Relaxed structures: Cu2ClBr

In Cu2ClBr, every Cu atom was replaced by Ag or Au. Each began in the structure of Cu2ClBr, and the atoms and the lattice relaxed within its symmetry.

Ag2ClBr (P3m1), relaxed in PBE (GPAW):
{"group": "P3m1", "cell": {"a": 4.389, "c": 21.318}, "sites": [["Ag", "1a", 0, 0, 0.1189], ["Ag", "1a", 0, 0, 0.4523], ["Ag", "1a", 0, 0, 0.8011], ["Ag", "1b", "1/3", "2/3", 0.2933], ["Ag", "1b", "1/3", "2/3", 0.6262], ["Ag", "1b", "1/3", "2/3", 0.9608], ["Br", "1a", 0, 0, 0.6725], ["Br", "1b", "1/3", "2/3", 0.1647], ["Br", "1b", "1/3", "2/3", 0.4981], ["Cl", "1a", 0, 0, 0.3291], ["Cl", "1a", 0, 0, 0.9957], ["Cl", "1b", "1/3", "2/3", 0.8371]]}
